Computed properties of W2O3Te3 (Cmmm)

W2O3Te3 was derived from Mo2O3S3 (C2/m; itself made from WO3 by substitution) by replacing Mo by W, then replacing S by Te.

Method
We optimised the atoms and lattice with plane-wave PBEsol in VASP, keeping the symmetry. For comparison we relaxed it with the machine-learned potential PET-OMAD-S.

Computing times, on virtual CPUs of a shared server
Method | k-points | One run
PBEsol (VASP) | 6×6×9 | 2.8 min on 2 CPUs
r2SCAN (VASP) | 6×6×9 | 2.8 min on 6 CPUs
PET-OMAD-S | n/a | under 1 s on 1 CPU
One run is the wall time to compute the 8-atom cell from scratch, at fixed geometry with those k-points, plus any analysis of its bands, orbitals and charges, which differs between methods.

A machine-learned potential finds that this structure, once disturbed, distorts and gains at least 77 meV per atom. The density of states is a broadened average over interpolated bands, and can be 20% or more from the value at the Fermi level itself.

Structure
Orthorhombic, Cmmm (No. 65), with a = 9.262 Å, b = 10.598 Å, c = 3.769 Å
O 4h (0.295, 0, 1/2), 2b (0, 1/2, 0)
Te 4e (1/4, 1/4, 0), 2a (0, 0, 0)
W 4g (0.298, 0, 0)

Properties
Formation energy (eV/atom): PBEsol gives −0.843
Volume per atom (Å³): PBEsol gives 23.12, PET-OMAD-S gives 23.03
Density of states at E_F (states/eV per atom): PBEsol gives 0.44

It has no band gap in PBEsol, and the states at the Fermi level are mainly W d and Te p.

Stability
At 0 K, PET-OMAD-S finds it unstable, with imaginary vibration at the zone centre (down to 38i cm⁻¹).